Ag2ZnAsSe2S2 (C2)

This crystal was built from Ag2ZnAsS4 (I-4) by replacing 50% of the S by Se in an ordered pattern.

Structure relaxed by r2SCAN in the program VASP. Relaxed separately: PBEsol (VASP) and the machine-learned potential PET-MAD-S 1.6.

Computing times, on virtual CPUs of a shared Intel Xeon server
Method | k-points | One run
r2SCAN (VASP) | 10×10×10 | not given
r2SCAN (GPAW) | 10×10×10 | 15 min on 8 CPUs
PBEsol (VASP) | 10×10×10 | not given
HSE06 (VASP) | 8×8×8 | not given
PET-MAD-S 1.6 | n/a | under 1 s on 1 CPU
One run is the wall time to compute the 8-atom cell from scratch, at fixed geometry with those k-points, plus any analysis of its bands, orbitals and charges, which differs between methods. HSE06 (VASP) takes its exact exchange from every second k-point along each axis.

The formation energy's elemental references include the S8 molecule. The density of states is a broadened average over interpolated bands, and can be 20% or more from the value at the Fermi level itself. The k-mesh alone can make changes of about 3% in the density of states, so its trend here is hardly resolved.

The crystal is monoclinic, C2 (No. 5), with a = 8.289 Å, b = 10.914 Å, c = 5.863 Å, β = 134.1°. Its sites are Se 4c (0.250, 0.1232, 0.519); S 4c (0.281, 0.8755, 0.028); Zn 2a (0, 0.4959, 0); As 2b (0, 0.2562, 1/2); Ag 2a (0, 0.9848, 0), 2b (0, 0.7656, 1/2).

Property | r2SCAN | PBEsol | PET-MAD-S 1.6
Formation energy (eV/atom) | −0.238 | −0.161 | −0.262
Volume per atom (Å³) | 23.80 | 23.17 | 23.87
Bulk modulus (GPa) | n/a | n/a | 53
Density of states within 0.4 eV of E_F (states/eV per atom) | 0.30 | 0.31 | n/a

It has no band gap in r2SCAN. It has none in HSE06 either.

At 0 K, PET-MAD-S 1.6 finds no imaginary vibration in a supercell of 64 atoms. Its r2SCAN energy of mixing from Ag2ZnAsS4 and Ag2ZnAsSe4 in the I-4 structure is +3 meV/atom.